Relaxed structures: In3GaP4

In In3GaP4, one Ga atom in 4 was replaced by Al, Fe or Sn. All runs used one cell of 32 atoms, in which the atoms and the lattice relaxed.

Al substituting for Ga in In3GaP4 (Amm2), 1 in 4, relaxed in PBEsol:
{"group": "Imm2", "cell": {"a": 8.168, "b": 16.309, "c": 11.546}, "sites": [["Al", "2b", 0, 0.5, 0.0001], ["Ga", "2a", 0, 0, 0.9997], ["Ga", "4d", 0, 0.2498, 0.9998], ["In", "2a", 0, 0, 0.4991], ["In", "2b", 0, 0.5, 0.4992], ["In", "4d", 0, 0.2501, 0.4993], ["In", "8e", 0.2489, 0.125, 0.25], ["In", "8e", 0.249, 0.3749, 0.2501], ["P", "4c", 0.2391, 0.5, 0.8805], ["P", "4c", 0.2392, 0, 0.8804], ["P", "4d", 0, 0.1249, 0.1148], ["P", "4d", 0, 0.125, 0.625], ["P", "4d", 0, 0.3748, 0.1148], ["P", "4d", 0, 0.3751, 0.6251], ["P", "8e", 0.2392, 0.25, 0.8805]]}

Fe substituting for Ga in In3GaP4 (Amm2), 1 in 4, spin-polarized, relaxed in PBEsol:
{"group": "Imm2", "cell": {"a": 8.115, "b": 16.285, "c": 11.542}, "sites": [["Fe", "2b", 0, 0.5, 0.0037], ["Ga", "2a", 0, 0, 0.9993], ["Ga", "4d", 0, 0.25, 0.0013], ["In", "2a", 0, 0, 0.4966], ["In", "2b", 0, 0.5, 0.4991], ["In", "4d", 0, 0.25, 0.4994], ["In", "8e", 0.2466, 0.3748, 0.2487], ["In", "8e", 0.2493, 0.1238, 0.2517], ["P", "4c", 0.2268, 0.5, 0.8855], ["P", "4c", 0.2395, 0, 0.8792], ["P", "4d", 0, 0.1242, 0.1155], ["P", "4d", 0, 0.1246, 0.6241], ["P", "4d", 0, 0.3752, 0.6253], ["P", "4d", 0, 0.3777, 0.1092], ["P", "8e", 0.2389, 0.2499, 0.8802]]}

Sn substituting for Ga in In3GaP4 (Amm2), 1 in 4, relaxed in PBEsol:
{"group": "Imm2", "cell": {"a": 8.219, "b": 16.477, "c": 11.608}, "sites": [["Ga", "2a", 0, 0, 0.9993], ["Ga", "4d", 0, 0.2483, 0.9997], ["In", "2a", 0, 0, 0.5022], ["In", "2b", 0, 0.5, 0.499], ["In", "4d", 0, 0.2498, 0.4991], ["In", "8e", 0.2463, 0.127, 0.246], ["In", "8e", 0.2474, 0.1264, 0.7543], ["P", "4c", 0.2393, 0, 0.8803], ["P", "4c", 0.2457, 0, 0.3712], ["P", "4d", 0, 0.1247, 0.1108], ["P", "4d", 0, 0.1254, 0.6257], ["P", "4d", 0, 0.3655, 0.1247], ["P", "4d", 0, 0.3749, 0.6241], ["P", "8e", 0.2386, 0.2517, 0.8815], ["Sn", "2b", 0, 0.5, 0.0019]]}
